Relaxed structures: Fe3Pd

One point defect at a time was put into Fe3Pd: Pd vacancy; N interstitial. The perfect cell has 32 atoms. Its lattice was held, and the atoms relaxed.

Fe3Pd (Pm-3m), spin-polarized, relaxed in PBE (VASP):
{"group": "Pm-3m", "cell": {"a": 3.728}, "sites": [["Fe", "3c", 0, 0.5, 0.5], ["Pd", "1a", 0, 0, 0]]}

A neutral Pd vacancy in Fe3Pd (Pm-3m), 32-atom cell, spin-polarized, relaxed in PBE (VASP):
{"group": "Pm-3m", "cell": {"a": 7.456}, "sites": [["Fe", "12i", 0, 0.2435, 0.2435], ["Fe", "12j", 0.2489, 0.2489, 0.5], ["Pd", "1b", 0.5, 0.5, 0.5], ["Pd", "3c", 0, 0.5, 0.5], ["Pd", "3d", 0, 0, 0.5]]}

A neutral N interstitial in Fe3Pd (Pm-3m), 32-atom cell, spin-polarized, relaxed in PBE (VASP):
{"group": "Pm-3m", "cell": {"a": 7.456}, "sites": [["Fe", "6e", 0, 0, 0.2619], ["Fe", "6f", 0.2525, 0.5, 0.5], ["Fe", "12h", 0, 0.2528, 0.5], ["N", "1a", 0, 0, 0], ["Pd", "8g", 0.2512, 0.2512, 0.2512]]}
